Relaxed structures: InGa2B2As5

Hydrostatic pressure was applied to InGa2B2As5. The atoms and the lattice relaxed at each pressure.

InGa2B2As5 (R3m), relaxed in r2SCAN+D3(BJ):
{"group": "R3m", "cell": {"a": 3.803, "c": 47.577}, "sites": [["As", "3a", 0, 0, 0.1433], ["As", "3a", 0, 0, 0.3499], ["As", "3a", 0, 0, 0.547], ["As", "3a", 0, 0, 0.7534], ["As", "3a", 0, 0, 0.9601], ["B", "3a", 0, 0, 0.0032], ["B", "3a", 0, 0, 0.7967], ["Ga", "3a", 0, 0, 0.1943], ["Ga", "3a", 0, 0, 0.4009], ["In", "3a", 0, 0, 0.6012]]}

InGa2B2As5 (R3m), relaxed in HSE06:
{"group": "R3m", "cell": {"a": 3.814, "c": 47.814}, "sites": [["As", "3a", 0, 0, 0.04], ["As", "3a", 0, 0, 0.2465], ["As", "3a", 0, 0, 0.4527], ["As", "3a", 0, 0, 0.6505], ["As", "3a", 0, 0, 0.8567], ["B", "3a", 0, 0, 0.2034], ["B", "3a", 0, 0, 0.9972], ["Ga", "3a", 0, 0, 0.5992], ["Ga", "3a", 0, 0, 0.8054], ["In", "3a", 0, 0, 0.3984]]}

InGa2B2As5 (R3m), relaxed in HISS+SOC:
{"group": "R3m", "cell": {"a": 3.791, "c": 47.503}, "sites": [["As", "3a", 0, 0, 0.1434], ["As", "3a", 0, 0, 0.3496], ["As", "3a", 0, 0, 0.5473], ["As", "3a", 0, 0, 0.7534], ["As", "3a", 0, 0, 0.9598], ["B", "3a", 0, 0, 0.0028], ["B", "3a", 0, 0, 0.7966], ["Ga", "3a", 0, 0, 0.1947], ["Ga", "3a", 0, 0, 0.4008], ["In", "3a", 0, 0, 0.6016]]}

InGa2B2As5 (R3m), at 1.5 GPa, relaxed in r2SCAN:
{"group": "R3m", "cell": {"a": 3.796, "c": 47.544}, "sites": [["As", "3a", 0, 0, 0.1433], ["As", "3a", 0, 0, 0.3498], ["As", "3a", 0, 0, 0.547], ["As", "3a", 0, 0, 0.7534], ["As", "3a", 0, 0, 0.9602], ["B", "3a", 0, 0, 0.0032], ["B", "3a", 0, 0, 0.7967], ["Ga", "3a", 0, 0, 0.1943], ["Ga", "3a", 0, 0, 0.4009], ["In", "3a", 0, 0, 0.6012]]}

InGa2B2As5 (R3m), at 1.5 GPa, relaxed in PBEsol:
{"group": "R3m", "cell": {"a": 3.776, "c": 47.465}, "sites": [["As", "3a", 0, 0, 0.0395], ["As", "3a", 0, 0, 0.2464], ["As", "3a", 0, 0, 0.453], ["As", "3a", 0, 0, 0.6503], ["As", "3a", 0, 0, 0.8571], ["B", "3a", 0, 0, 0.2031], ["B", "3a", 0, 0, 0.9964], ["Ga", "3a", 0, 0, 0.5992], ["Ga", "3a", 0, 0, 0.806], ["In", "3a", 0, 0, 0.3989]]}

InGa2B2As5 (R3m), at 1.5 GPa, relaxed in HSE06:
{"group": "R3m", "cell": {"a": 3.788, "c": 47.61}, "sites": [["As", "3a", 0, 0, 0.0399], ["As", "3a", 0, 0, 0.2465], ["As", "3a", 0, 0, 0.4527], ["As", "3a", 0, 0, 0.6504], ["As", "3a", 0, 0, 0.8567], ["B", "3a", 0, 0, 0.2033], ["B", "3a", 0, 0, 0.997], ["Ga", "3a", 0, 0, 0.5993], ["Ga", "3a", 0, 0, 0.8055], ["In", "3a", 0, 0, 0.3985]]}

InGa2B2As5 (R3m), at 1.5 GPa, relaxed in HISS+SOC:
{"group": "R3m", "cell": {"a": 3.768, "c": 47.316}, "sites": [["As", "3a", 0, 0, 0.0401], ["As", "3a", 0, 0, 0.2466], ["As", "3a", 0, 0, 0.4527], ["As", "3a", 0, 0, 0.6504], ["As", "3a", 0, 0, 0.8566], ["B", "3a", 0, 0, 0.2033], ["B", "3a", 0, 0, 0.997], ["Ga", "3a", 0, 0, 0.5993], ["Ga", "3a", 0, 0, 0.8054], ["In", "3a", 0, 0, 0.3985]]}

InGa2B2As5 (R3m), at 3 GPa, relaxed in r2SCAN:
{"group": "R3m", "cell": {"a": 3.772, "c": 47.349}, "sites": [["As", "3a", 0, 0, 0.1432], ["As", "3a", 0, 0, 0.3499], ["As", "3a", 0, 0, 0.547], ["As", "3a", 0, 0, 0.7535], ["As", "3a", 0, 0, 0.9602], ["B", "3a", 0, 0, 0.0033], ["B", "3a", 0, 0, 0.7968], ["Ga", "3a", 0, 0, 0.1942], ["Ga", "3a", 0, 0, 0.4008], ["In", "3a", 0, 0, 0.6011]]}

InGa2B2As5 (R3m), at 3 GPa, relaxed in PBEsol:
{"group": "R3m", "cell": {"a": 3.751, "c": 47.271}, "sites": [["As", "3a", 0, 0, 0.1429], ["As", "3a", 0, 0, 0.3497], ["As", "3a", 0, 0, 0.547], ["As", "3a", 0, 0, 0.7536], ["As", "3a", 0, 0, 0.9606], ["B", "3a", 0, 0, 0.0037], ["B", "3a", 0, 0, 0.797], ["Ga", "3a", 0, 0, 0.1939], ["Ga", "3a", 0, 0, 0.4007], ["In", "3a", 0, 0, 0.6009]]}

InGa2B2As5 (R3m), at 3 GPa, relaxed in HSE06:
{"group": "R3m", "cell": {"a": 3.765, "c": 47.423}, "sites": [["As", "3a", 0, 0, 0.0398], ["As", "3a", 0, 0, 0.2465], ["As", "3a", 0, 0, 0.4527], ["As", "3a", 0, 0, 0.6504], ["As", "3a", 0, 0, 0.8568], ["B", "3a", 0, 0, 0.2032], ["B", "3a", 0, 0, 0.9969], ["Ga", "3a", 0, 0, 0.5994], ["Ga", "3a", 0, 0, 0.8056], ["In", "3a", 0, 0, 0.3986]]}

InGa2B2As5 (R3m), at 3 GPa, relaxed in HISS+SOC:
{"group": "R3m", "cell": {"a": 3.746, "c": 47.142}, "sites": [["As", "3a", 0, 0, 0.04], ["As", "3a", 0, 0, 0.2465], ["As", "3a", 0, 0, 0.4527], ["As", "3a", 0, 0, 0.6504], ["As", "3a", 0, 0, 0.8567], ["B", "3a", 0, 0, 0.2032], ["B", "3a", 0, 0, 0.9969], ["Ga", "3a", 0, 0, 0.5994], ["Ga", "3a", 0, 0, 0.8056], ["In", "3a", 0, 0, 0.3987]]}

InGa2B2As5 (R3m), at 6 GPa, relaxed in r2SCAN:
{"group": "R3m", "cell": {"a": 3.728, "c": 47.009}, "sites": [["As", "3a", 0, 0, 0.1432], ["As", "3a", 0, 0, 0.3499], ["As", "3a", 0, 0, 0.547], ["As", "3a", 0, 0, 0.7535], ["As", "3a", 0, 0, 0.9604], ["B", "3a", 0, 0, 0.0035], ["B", "3a", 0, 0, 0.7969], ["Ga", "3a", 0, 0, 0.194], ["Ga", "3a", 0, 0, 0.4007], ["In", "3a", 0, 0, 0.6009]]}

InGa2B2As5 (R3m), at 6 GPa, relaxed in PBEsol:
{"group": "R3m", "cell": {"a": 3.707, "c": 46.935}, "sites": [["As", "3a", 0, 0, 0.0392], ["As", "3a", 0, 0, 0.2463], ["As", "3a", 0, 0, 0.453], ["As", "3a", 0, 0, 0.6503], ["As", "3a", 0, 0, 0.8572], ["B", "3a", 0, 0, 0.2029], ["B", "3a", 0, 0, 0.9961], ["Ga", "3a", 0, 0, 0.5995], ["Ga", "3a", 0, 0, 0.8063], ["In", "3a", 0, 0, 0.3993]]}

InGa2B2As5 (R3m), at 6 GPa, relaxed in r2SCAN+D3(BJ):
{"group": "R3m", "cell": {"a": 3.711, "c": 46.868}, "sites": [["As", "3a", 0, 0, 0.0396], ["As", "3a", 0, 0, 0.2464], ["As", "3a", 0, 0, 0.453], ["As", "3a", 0, 0, 0.6501], ["As", "3a", 0, 0, 0.8568], ["B", "3a", 0, 0, 0.203], ["B", "3a", 0, 0, 0.9965], ["Ga", "3a", 0, 0, 0.5994], ["Ga", "3a", 0, 0, 0.806], ["In", "3a", 0, 0, 0.3992]]}

InGa2B2As5 (R3m), at 6 GPa, relaxed in HSE06:
{"group": "R3m", "cell": {"a": 3.722, "c": 47.091}, "sites": [["As", "3a", 0, 0, 0.1432], ["As", "3a", 0, 0, 0.3496], ["As", "3a", 0, 0, 0.5473], ["As", "3a", 0, 0, 0.7536], ["As", "3a", 0, 0, 0.9604], ["B", "3a", 0, 0, 0.0033], ["B", "3a", 0, 0, 0.7969], ["Ga", "3a", 0, 0, 0.1941], ["Ga", "3a", 0, 0, 0.4005], ["In", "3a", 0, 0, 0.6011]]}

InGa2B2As5 (R3m), at 6 GPa, relaxed in HISS+SOC:
{"group": "R3m", "cell": {"a": 3.707, "c": 46.829}, "sites": [["As", "3a", 0, 0, 0.1433], ["As", "3a", 0, 0, 0.3496], ["As", "3a", 0, 0, 0.5473], ["As", "3a", 0, 0, 0.7535], ["As", "3a", 0, 0, 0.9602], ["B", "3a", 0, 0, 0.0033], ["B", "3a", 0, 0, 0.7969], ["Ga", "3a", 0, 0, 0.1942], ["Ga", "3a", 0, 0, 0.4005], ["In", "3a", 0, 0, 0.6011]]}
